Relaxed structures: Ag2PdSn

Shear strain was applied to Ag2PdSn between [010] and [100]. The strain is the decrease of the right angle between them, in hundredths of a radian. Indices refer to the conventional cell of the ordered crystal (P21/m). Only the atoms relaxed in the strained cells.

Ag2PdSn (P21/m), relaxed in r2SCAN (VASP):
{"group": "P2_1/m", "cell": {"a": 4.917, "b": 4.747, "c": 6.097, "beta": 90.52}, "sites": [["Ag", "2e", 0.1845, 0.25, 0.5006], ["Ag", "2e", 0.3095, 0.75, 0.258], ["Pd", "2e", 0.194, 0.25, 0.9988], ["Sn", "2e", 0.2987, 0.75, 0.7789]]}

Ag2PdSn (P21/m), +1.5% shear strain between [010] and [100], relaxed in r2SCAN (VASP):
{"group": "P-1", "cell": {"a": 4.747, "b": 4.917, "c": 6.097, "alpha": 89.48, "beta": 89.99, "gamma": 89.14}, "sites": [["Ag", "2i", 0.2484, 0.1847, 0.4993], ["Ag", "2i", 0.2524, 0.6906, 0.258], ["Pd", "2i", 0.2483, 0.194, 0.0012], ["Sn", "2i", 0.2511, 0.7014, 0.7789]]}

Ag2PdSn (P21/m), +1.5% shear strain between [010] and [100], relaxed in PBEsol (VASP):
{"group": "P-1", "cell": {"a": 4.699, "b": 4.89, "c": 5.991, "alpha": 89.48, "beta": 89.99, "gamma": 89.14}, "sites": [["Ag", "2i", 0.2485, 0.1812, 0.4994], ["Ag", "2i", 0.2523, 0.688, 0.2584], ["Pd", "2i", 0.2484, 0.1896, 0.0012], ["Sn", "2i", 0.2511, 0.6956, 0.7765]]}

Ag2PdSn (P21/m), +3% shear strain between [010] and [100], relaxed in r2SCAN (VASP):
{"group": "P-1", "cell": {"a": 4.748, "b": 4.917, "c": 6.097, "alpha": 89.48, "beta": 89.98, "gamma": 88.28}, "sites": [["Ag", "2i", 0.2469, 0.1856, 0.4992], ["Ag", "2i", 0.2548, 0.6913, 0.258], ["Pd", "2i", 0.2467, 0.1946, 0.0011], ["Sn", "2i", 0.2522, 0.7021, 0.7789]]}

Ag2PdSn (P21/m), +3% shear strain between [010] and [100], relaxed in PBEsol (VASP):
{"group": "P-1", "cell": {"a": 4.699, "b": 4.891, "c": 5.991, "alpha": 89.48, "beta": 89.98, "gamma": 88.28}, "sites": [["Ag", "2i", 0.2471, 0.1816, 0.4994], ["Ag", "2i", 0.2545, 0.6884, 0.2584], ["Pd", "2i", 0.2468, 0.1899, 0.0011], ["Sn", "2i", 0.2522, 0.696, 0.7765]]}

Ag2PdSn (P21/m), +4.5% shear strain between [010] and [100], relaxed in r2SCAN (VASP):
{"group": "P-1", "cell": {"a": 4.749, "b": 4.918, "c": 6.097, "alpha": 89.48, "beta": 89.98, "gamma": 87.42}, "sites": [["Ag", "2i", 0.2454, 0.187, 0.4991], ["Ag", "2i", 0.257, 0.6925, 0.258], ["Pd", "2i", 0.2451, 0.1957, 0.0009], ["Sn", "2i", 0.2533, 0.7033, 0.779]]}

Ag2PdSn (P21/m), +4.5% shear strain between [010] and [100], relaxed in PBEsol (VASP):
{"group": "P-1", "cell": {"a": 4.7, "b": 4.892, "c": 5.991, "alpha": 89.48, "beta": 89.98, "gamma": 87.42}, "sites": [["Ag", "2i", 0.2459, 0.1826, 0.4993], ["Ag", "2i", 0.2566, 0.6892, 0.2584], ["Pd", "2i", 0.2454, 0.1906, 0.001], ["Sn", "2i", 0.2532, 0.6968, 0.7765]]}
